Relaxed structures: GeSiO4

In GeSiO4, every Si atom was replaced by Ti or Sn. Each began in the structure of GeSiO4, and the atoms and the lattice relaxed within its symmetry.

GeTiO4 (Pmn21), held on the lattice of GeSiO4, relaxed in PBEsol (VASP):
{"group": "Pmn2_1", "cell": {"a": 2.785, "b": 8.649, "c": 4.301}, "sites": [["Ge", "2a", 0, 0.6207, 0.9997], ["O", "2a", 0, 0.2973, 0.7224], ["O", "2a", 0, 0.4614, 0.2763], ["O", "2a", 0, 0.7863, 0.7395], ["O", "2a", 0, 0.9543, 0.2642], ["Ti", "2a", 0, 0.1292, 0.9979]]}
